Relaxed structures: RuSb2

In RuSb2, every Sb atom was replaced by P or Bi. Each began in the structure of RuSb2, and the atoms and the lattice relaxed within its symmetry.

RuSb2 (Pnnm), relaxed in LAK (VASP):
{"group": "Pnnm", "cell": {"a": 6.062, "b": 6.828, "c": 3.277}, "sites": [["Ru", "2a", 0, 0, 0], ["Sb", "4g", 0.1829, 0.3593, 0]]}

RuP2 (Pnnm), relaxed in LAK (VASP):
{"group": "Pnnm", "cell": {"a": 5.142, "b": 5.963, "c": 2.928}, "sites": [["P", "4g", 0.1609, 0.3756, 0], ["Ru", "2a", 0, 0, 0]]}

RuBi2 (Pnnm), relaxed in LAK (VASP):
{"group": "Pnnm", "cell": {"a": 6.34, "b": 7.136, "c": 3.424}, "sites": [["Bi", "4g", 0.1873, 0.356, 0], ["Ru", "2a", 0, 0, 0]]}

RuBi2 (Pnnm), relaxed in rev-vdW-DF2 (CP2K):
{"group": "Pnnm", "cell": {"a": 6.316, "b": 7.053, "c": 3.4}, "sites": [["Bi", "4g", 0.1877, 0.3541, 0], ["Ru", "2a", 0, 0, 0]]}

RuBi2 (Pnnm), held on the lattice of RuSb2, relaxed in r2SCAN (VASP):
{"group": "Pnnm", "cell": {"a": 5.979, "b": 6.711, "c": 3.214}, "sites": [["Bi", "4g", 0.1832, 0.3543, 0], ["Ru", "2a", 0, 0, 0]]}

RuBi2 (Pnnm), held on the lattice of RuSb2, relaxed in PBEsol (VASP):
{"group": "Pnnm", "cell": {"a": 5.956, "b": 6.661, "c": 3.176}, "sites": [["Bi", "4g", 0.1829, 0.3534, 0], ["Ru", "2a", 0, 0, 0]]}

RuBi2 (Pnnm), held on the lattice of RuSb2, relaxed in LAK (VASP):
{"group": "Pnnm", "cell": {"a": 6.06, "b": 6.83, "c": 3.277}, "sites": [["Bi", "4g", 0.1837, 0.3544, 0], ["Ru", "2a", 0, 0, 0]]}
